Relaxed structures: Hf2Zn

In Hf2Zn, one Hf atom in 18 was replaced by Ti, Zr or Ta. All runs used one cell of 27 atoms, in which the atoms and the lattice relaxed.

Hf2Zn (I4/mmm), relaxed in N12 (VASP):
{"group": "I4/mmm", "cell": {"a": 3.209, "c": 11.158}, "sites": [["Hf", "4e", 0, 0, 0.341], ["Zn", "2a", 0, 0, 0]]}

Ti substituting for Hf in Hf2Zn (I4/mmm), 1 in 18, relaxed in r2SCAN (our DFT code):
{"group": "I4mm", "cell": {"a": 9.659, "c": 11.193}, "sites": [["Hf", "2a", 0, 0, 0.0042], ["Hf", "8c", 0.1669, 0.1669, 0.5089], ["Hf", "8c", 0.1674, 0.1674, 0.8222], ["Hf", "8d", 0, 0.3314, 0.3251], ["Hf", "8d", 0, 0.3322, 0.0072], ["Ti", "2a", 0, 0, 0.3343], ["Zn", "2a", 0, 0, 0.6661], ["Zn", "8c", 0.1596, 0.1596, 0.1692], ["Zn", "8d", 0, 0.3362, 0.6662]]}

Ti substituting for Hf in Hf2Zn (I4/mmm), 1 in 18, relaxed in PBEsol (our DFT code):
{"group": "I4mm", "cell": {"a": 9.559, "c": 11.154}, "sites": [["Hf", "2a", 0, 0, 0.0005], ["Hf", "8c", 0.1677, 0.1677, 0.5103], ["Hf", "8c", 0.1684, 0.1684, 0.8205], ["Hf", "8d", 0, 0.3307, 0.326], ["Hf", "8d", 0, 0.3311, 0.0066], ["Ti", "2a", 0, 0, 0.3373], ["Zn", "2a", 0, 0, 0.6662], ["Zn", "8c", 0.1566, 0.1566, 0.1694], ["Zn", "8d", 0, 0.3389, 0.6661]]}

Ti substituting for Hf in Hf2Zn (I4/mmm), 1 in 18, relaxed in N12 (VASP):
{"group": "I4mm", "cell": {"a": 9.583, "c": 11.155}, "sites": [["Hf", "2a", 0, 0, 0.0009], ["Hf", "8c", 0.1676, 0.1676, 0.5095], ["Hf", "8c", 0.1678, 0.1678, 0.8217], ["Hf", "8d", 0, 0.331, 0.3263], ["Hf", "8d", 0, 0.3316, 0.0058], ["Ti", "2a", 0, 0, 0.3382], ["Zn", "2a", 0, 0, 0.6657], ["Zn", "8c", 0.1577, 0.1577, 0.1695], ["Zn", "8d", 0, 0.338, 0.666]]}

Ti substituting for Hf in Hf2Zn (I4/mmm), 1 in 18, relaxed in HSE06 (our DFT code):
{"group": "I4mm", "cell": {"a": 9.756, "c": 11.223}, "sites": [["Hf", "2a", 0, 0, 0.0034], ["Hf", "8c", 0.1664, 0.1664, 0.5071], ["Hf", "8c", 0.1673, 0.1673, 0.824], ["Hf", "8d", 0, 0.3316, 0.3262], ["Hf", "8d", 0, 0.3325, 0.0058], ["Ti", "2a", 0, 0, 0.3358], ["Zn", "2a", 0, 0, 0.6663], ["Zn", "8c", 0.1603, 0.1603, 0.1693], ["Zn", "8d", 0, 0.3358, 0.6663]]}

Zr substituting for Hf in Hf2Zn (I4/mmm), 1 in 18, relaxed in r2SCAN (our DFT code):
{"group": "I4mm", "cell": {"a": 9.702, "c": 11.227}, "sites": [["Hf", "2a", 0, 0, 0.0088], ["Hf", "8c", 0.1666, 0.1666, 0.8255], ["Hf", "8c", 0.1669, 0.1669, 0.5082], ["Hf", "8d", 0, 0.3332, 0.0089], ["Hf", "8d", 0, 0.3347, 0.3251], ["Zn", "2a", 0, 0, 0.6663], ["Zn", "8c", 0.1684, 0.1684, 0.1664], ["Zn", "8d", 0, 0.3324, 0.6665], ["Zr", "2a", 0, 0, 0.3227]]}

Zr substituting for Hf in Hf2Zn (I4/mmm), 1 in 18, relaxed in PBEsol (our DFT code):
{"group": "I4mm", "cell": {"a": 9.607, "c": 11.172}, "sites": [["Hf", "2a", 0, 0, 0.0094], ["Hf", "8c", 0.1665, 0.1665, 0.8258], ["Hf", "8c", 0.1667, 0.1667, 0.5079], ["Hf", "8d", 0, 0.3333, 0.009], ["Hf", "8d", 0, 0.3348, 0.3249], ["Zn", "2a", 0, 0, 0.6664], ["Zn", "8c", 0.1688, 0.1688, 0.1665], ["Zn", "8d", 0, 0.3319, 0.6664], ["Zr", "2a", 0, 0, 0.3221]]}

Zr substituting for Hf in Hf2Zn (I4/mmm), 1 in 18, relaxed in N12 (VASP):
{"group": "I4mm", "cell": {"a": 9.634, "c": 11.168}, "sites": [["Hf", "2a", 0, 0, 0.0084], ["Hf", "8c", 0.1665, 0.1665, 0.8263], ["Hf", "8c", 0.1668, 0.1668, 0.5075], ["Hf", "8d", 0, 0.3333, 0.0083], ["Hf", "8d", 0, 0.3348, 0.3256], ["Zn", "2a", 0, 0, 0.6664], ["Zn", "8c", 0.1686, 0.1686, 0.1665], ["Zn", "8d", 0, 0.3322, 0.6665], ["Zr", "2a", 0, 0, 0.323]]}

Zr substituting for Hf in Hf2Zn (I4/mmm), 1 in 18, relaxed in HSE06 (our DFT code):
{"group": "I4mm", "cell": {"a": 9.798, "c": 11.257}, "sites": [["Hf", "2a", 0, 0, 0.0068], ["Hf", "8c", 0.1668, 0.1668, 0.8266], ["Hf", "8c", 0.1669, 0.1669, 0.5069], ["Hf", "8d", 0, 0.333, 0.0073], ["Hf", "8d", 0, 0.3343, 0.3265], ["Zn", "2a", 0, 0, 0.6663], ["Zn", "8c", 0.1676, 0.1676, 0.1666], ["Zn", "8d", 0, 0.3327, 0.6665], ["Zr", "2a", 0, 0, 0.325]]}

Ta substituting for Hf in Hf2Zn (I4/mmm), 1 in 18, relaxed in r2SCAN (our DFT code):
{"group": "I4mm", "cell": {"a": 9.687, "c": 11.134}, "sites": [["Hf", "2a", 0, 0, 0.0045], ["Hf", "8c", 0.1672, 0.1672, 0.822], ["Hf", "8c", 0.1677, 0.1677, 0.5102], ["Hf", "8d", 0, 0.3307, 0.3247], ["Hf", "8d", 0, 0.3327, 0.0066], ["Ta", "2a", 0, 0, 0.3352], ["Zn", "2a", 0, 0, 0.6665], ["Zn", "8c", 0.1597, 0.1597, 0.1682], ["Zn", "8d", 0, 0.337, 0.6668]]}

Ta substituting for Hf in Hf2Zn (I4/mmm), 1 in 18, relaxed in PBEsol (our DFT code):
{"group": "I4mm", "cell": {"a": 9.588, "c": 11.098}, "sites": [["Hf", "2a", 0, 0, 0.0004], ["Hf", "8c", 0.1683, 0.1683, 0.82], ["Hf", "8c", 0.1686, 0.1686, 0.5119], ["Hf", "8d", 0, 0.3299, 0.3258], ["Hf", "8d", 0, 0.3315, 0.006], ["Ta", "2a", 0, 0, 0.3384], ["Zn", "2a", 0, 0, 0.6665], ["Zn", "8c", 0.1566, 0.1566, 0.1683], ["Zn", "8d", 0, 0.3402, 0.6667]]}

Ta substituting for Hf in Hf2Zn (I4/mmm), 1 in 18, relaxed in N12 (VASP):
{"group": "I4mm", "cell": {"a": 9.615, "c": 11.089}, "sites": [["Hf", "2a", 0, 0, 0.0016], ["Hf", "8c", 0.1678, 0.1678, 0.8219], ["Hf", "8c", 0.1679, 0.1679, 0.5102], ["Hf", "8d", 0, 0.3306, 0.3261], ["Hf", "8d", 0, 0.3322, 0.0058], ["Ta", "2a", 0, 0, 0.3364], ["Zn", "2a", 0, 0, 0.6673], ["Zn", "8c", 0.1586, 0.1586, 0.1681], ["Zn", "8d", 0, 0.3381, 0.6666]]}

Ta substituting for Hf in Hf2Zn (I4/mmm), 1 in 18, relaxed in HSE06 (our DFT code):
{"group": "I4mm", "cell": {"a": 9.8, "c": 11.136}, "sites": [["Hf", "2a", 0, 0, 0.0053], ["Hf", "8c", 0.1665, 0.1665, 0.8245], ["Hf", "8c", 0.1671, 0.1671, 0.5078], ["Hf", "8d", 0, 0.331, 0.3256], ["Hf", "8d", 0, 0.3335, 0.0054], ["Ta", "2a", 0, 0, 0.3352], ["Zn", "2a", 0, 0, 0.6663], ["Zn", "8c", 0.1615, 0.1615, 0.1681], ["Zn", "8d", 0, 0.3355, 0.6669]]}
